Relaxed structures: TiN

In TiN, one Ti atom in 27 was replaced by La or Er. All runs used one cell of 54 atoms, in which the atoms and the lattice relaxed.

TiN (Fm-3m), relaxed in r2SCAN+SOC:
{"group": "Fm-3m", "cell": {"a": 4.232}, "sites": [["N", "4b", 0, 0, 0.5], ["Ti", "4a", 0, 0, 0]]}

La substituting for Ti in TiN (Fm-3m), 1 in 27, relaxed in r2SCAN:
{"group": "Fm-3m", "cell": {"a": 12.84}, "sites": [["La", "4a", 0, 0, 0], ["N", "4b", 0, 0, 0.5], ["N", "24e", 0, 0, 0.1823], ["N", "32f", 0.1663, 0.1663, 0.1663], ["N", "48i", 0, 0.1653, 0.3347], ["Ti", "24e", 0, 0, 0.3347], ["Ti", "32f", 0.1674, 0.1674, 0.3326], ["Ti", "48h", 0, 0.1717, 0.1717]]}

La substituting for Ti in TiN (Fm-3m), 1 in 27, relaxed in PBEsol:
{"group": "Fm-3m", "cell": {"a": 12.75}, "sites": [["La", "4a", 0, 0, 0], ["N", "4b", 0, 0, 0.5], ["N", "24e", 0, 0, 0.1821], ["N", "32f", 0.1664, 0.1664, 0.1664], ["N", "48i", 0, 0.1655, 0.3345], ["Ti", "24e", 0, 0, 0.3354], ["Ti", "32f", 0.1673, 0.1673, 0.3327], ["Ti", "48h", 0, 0.1712, 0.1712]]}

La substituting for Ti in TiN (Fm-3m), 1 in 27, relaxed in r2SCAN+SOC:
{"group": "Fm-3m", "cell": {"a": 12.839}, "sites": [["La", "4a", 0, 0, 0], ["N", "4b", 0, 0, 0.5], ["N", "24e", 0, 0, 0.1823], ["N", "32f", 0.1662, 0.1662, 0.1662], ["N", "48i", 0, 0.1653, 0.3347], ["Ti", "24e", 0, 0, 0.3347], ["Ti", "32f", 0.1676, 0.1676, 0.3324], ["Ti", "48h", 0, 0.1717, 0.1717]]}

La substituting for Ti in TiN (Fm-3m), 1 in 27, relaxed in HSE06:
{"group": "Fm-3m", "cell": {"a": 12.768}, "sites": [["La", "4a", 0, 0, 0], ["N", "4b", 0, 0, 0.5], ["N", "24e", 0, 0, 0.1824], ["N", "32f", 0.1658, 0.1658, 0.1658], ["N", "48i", 0, 0.1647, 0.3353], ["Ti", "24e", 0, 0, 0.3339], ["Ti", "32f", 0.1675, 0.1675, 0.3325], ["Ti", "48h", 0, 0.1727, 0.1727]]}
